Relaxed structures: NaH2N

One point defect at a time was put into NaH2N: H vacancy; N interstitial; Na interstitial. The perfect cell has 32 atoms. Its lattice was held, and the atoms relaxed.

NaH2N (Fddd), relaxed in r2SCAN (VASP):
{"group": "Fddd", "origin": 2, "cell": {"a": 7.794, "b": 9.001, "c": 10.127}, "sites": [["H", "32h", 0.0491, 0.3403, 0.8032], ["N", "16e", 0.1173, 0.375, 0.375], ["Na", "16g", 0.125, 0.125, 0.2717]]}

A neutral H vacancy in NaH2N (Fddd), 32-atom cell, spin-polarized, relaxed in r2SCAN (VASP):
31
Lattice="-5.0635 -4.5003 0 5.0635 -4.5003 0 0 0 7.7943" pbc="T T T"
Na -3.547 -4.516 0.006
Na 3.601 -4.493 0.028
N -2.514 -6.757 0.092
H 1.816 -6.43 0.554
H -1.791 -2.567 0.578
H -0.678 -4.187 1.337
H 0.781 -4.798 1.387
N -5.026 -4.484 1.911
Na -1.001 -6.746 1.98
N 0.031 -4.487 2.015
Na 1.067 -2.23 1.998
H -4.318 -4.091 2.543
H 4.415 -4.853 2.58
H -2.493 -2.215 2.937
N -2.503 -6.733 3.871
Na -1.473 -4.483 3.892
Na 1.508 -4.476 3.911
N -2.503 -2.225 3.969
H -1.762 -7.05 4.506
H 1.852 -1.913 4.54
H -4.351 -4.774 5.223
H 4.319 -4.163 5.304
Na 1.05 -6.741 5.844
N 0.012 -4.498 5.795
Na -0.977 -2.238 5.845
N 0.015 -8.982 5.915
H -0.733 -4.819 6.424
H 0.723 -4.197 6.47
H -1.809 -6.455 7.205
H 1.804 -2.589 7.263
N -2.508 -2.246 7.712

A neutral H vacancy in NaH2N (Fddd), 32-atom cell, spin-polarized, relaxed in PBEsol (VASP):
31
Lattice="-5.0713 -4.5095 0 5.0713 -4.5095 0 0 0 7.7735" pbc="T T T"
Na -3.558 -4.514 0.01
Na 3.603 -4.5 0.034
N -2.521 -6.764 0.068
H 1.81 -6.433 0.588
H -1.797 -2.584 0.609
H -0.674 -4.193 1.291
H 0.794 -4.82 1.357
N -5.035 -4.486 1.926
Na -1.013 -6.759 1.975
N 0.035 -4.497 1.981
Na 1.061 -2.223 1.994
H 4.42 -4.866 2.602
H -4.323 -4.08 2.558
H -2.486 -2.218 2.909
N -2.505 -6.749 3.882
Na -1.473 -4.485 3.874
Na 1.521 -4.495 3.897
N -2.507 -2.233 3.951
H -1.759 -7.077 4.52
H 1.853 -1.913 4.557
H -4.349 -4.804 5.185
H 4.327 -4.174 5.244
Na 1.038 -6.76 5.819
N 0.014 -4.508 5.798
Na -0.989 -2.247 5.833
N -5.06 -4.499 5.872
H -0.734 -4.84 6.431
H 0.732 -4.201 6.477
H -1.806 -6.449 7.162
H 1.808 -2.599 7.209
N -2.517 -2.248 7.72

A neutral N interstitial in NaH2N (Fddd), 32-atom cell, spin-polarized, relaxed in r2SCAN (VASP):
33
Lattice="-5.0635 -4.5003 0 5.0635 -4.5003 0 0 0 7.7943" pbc="T T T"
Na -3.596 -4.487 0.012
N -2.398 -6.623 0.081
H -1.535 -2.77 0.451
H 2.156 -6.515 0.653
H -0.6 -4.554 1.22
H 0.846 -5.143 1.56
Na 0.979 -2.348 1.754
N -0.117 -0.113 1.792
N 0.064 -4.646 1.995
Na -1.104 -6.889 2.077
H 4.089 -5.061 2.133
H -4.678 -4.431 2.668
H 1.882 -6.987 3.273
H -1.767 -1.77 3.351
Na -1.612 -4.464 3.691
N 2.288 -2.113 3.752
N 2.576 -6.67 3.958
Na 1.474 -4.424 3.988
H 1.403 -1.677 4.032
H -2.35 -6.802 4.665
H 4.499 -4.056 5.113
H -4.2 -4.737 5.279
N -0.289 -4.663 5.693
N 0.067 -8.914 5.838
Na -0.865 -2.195 5.762
Na 1.198 -6.721 5.896
H -1.053 -4.846 6.359
N 0.833 -4.224 6.352
H 2.183 -2.42 7.02
H 0.658 -4.194 7.367
H -1.495 -6.305 7.509
Na 3.481 -4.448 7.573
N -2.303 -2.368 7.698

A neutral N interstitial in NaH2N (Fddd), 32-atom cell, spin-polarized, relaxed in PBEsol (VASP):
33
Lattice="-5.0713 -4.5095 0 5.0713 -4.5095 0 0 0 7.7735" pbc="T T T"
Na -3.605 -4.48 0.044
N -2.404 -6.625 0.051
H -1.538 -2.788 0.465
H 2.171 -6.498 0.691
H -0.619 -4.605 1.18
H 0.845 -5.196 1.534
Na 0.983 -2.367 1.725
N -0.133 -0.134 1.817
N 0.07 -4.654 1.951
Na -1.114 -6.919 2.075
H 4.072 -5.137 2.092
H -4.75 -4.475 2.731
H 1.935 -6.97 3.207
H -1.722 -1.714 3.361
Na -1.595 -4.455 3.681
N 2.28 -2.086 3.756
N 2.601 -6.653 3.932
Na 1.493 -4.409 3.987
H 1.39 -1.604 3.973
H -2.42 -6.775 4.704
H 4.558 -4.076 5.043
H -4.172 -4.805 5.291
N -0.275 -4.658 5.711
N 0.085 -8.941 5.807
Na -0.858 -2.195 5.758
Na 1.21 -6.747 5.863
H -1.05 -4.876 6.373
N 0.835 -4.219 6.381
H 2.129 -2.46 7.008
H -1.518 -6.322 7.389
H 0.664 -4.224 7.409
Na 3.479 -4.451 7.53
N -2.311 -2.362 7.7

A neutral Na interstitial in NaH2N (Fddd), 32-atom cell, spin-polarized, relaxed in r2SCAN (VASP):
{"group": "C2", "cell": {"a": 10.127, "b": 9.001, "c": 7.794, "beta": 90.0}, "sites": [["H", "4c", 0.0407, 0.9887, 0.3519], ["H", "4c", 0.0421, 0.4965, 0.1672], ["H", "4c", 0.0909, 0.0708, 0.7132], ["H", "4c", 0.0947, 0.4286, 0.7759], ["H", "4c", 0.1361, 0.6321, 0.0195], ["H", "4c", 0.1611, 0.8627, 0.5339], ["H", "4c", 0.2367, 0.7345, 0.1256], ["H", "4c", 0.2452, 0.7759, 0.395], ["N", "4c", 0.0004, 0.0347, 0.7564], ["N", "4c", 0.0093, 0.4708, 0.7232], ["N", "4c", 0.1978, 0.7218, 0.0048], ["N", "4c", 0.2351, 0.7847, 0.5261], ["Na", "2b", 0, 0.2594, 0.5], ["Na", "4c", 0.0441, 0.7484, 0.7682], ["Na", "4c", 0.1414, 0.2584, 0.209], ["Na", "4c", 0.146, 0.9902, 0.0078], ["Na", "4c", 0.1541, 0.534, 0.4906]]}

A neutral Na interstitial in NaH2N (Fddd), 32-atom cell, spin-polarized, relaxed in PBEsol (VASP):
{"group": "C2", "cell": {"a": 10.143, "b": 9.019, "c": 7.774, "beta": 90.0}, "sites": [["H", "4c", 0.038, 0.9891, 0.3573], ["H", "4c", 0.0427, 0.4991, 0.1641], ["H", "4c", 0.0926, 0.0724, 0.7149], ["H", "4c", 0.0956, 0.4288, 0.7802], ["H", "4c", 0.1331, 0.6325, 0.021], ["H", "4c", 0.1598, 0.8642, 0.5271], ["H", "4c", 0.236, 0.732, 0.1305], ["H", "4c", 0.2491, 0.7757, 0.392], ["N", "4c", 0.0013, 0.0334, 0.7548], ["N", "4c", 0.0099, 0.4713, 0.726], ["N", "4c", 0.2005, 0.718, 0.0066], ["N", "4c", 0.2353, 0.7863, 0.5239], ["Na", "2b", 0, 0.2625, 0.5], ["Na", "4c", 0.0481, 0.7494, 0.7648], ["Na", "4c", 0.1404, 0.2568, 0.2071], ["Na", "4c", 0.1468, 0.9869, 0.0103], ["Na", "4c", 0.1539, 0.5351, 0.4885]]}
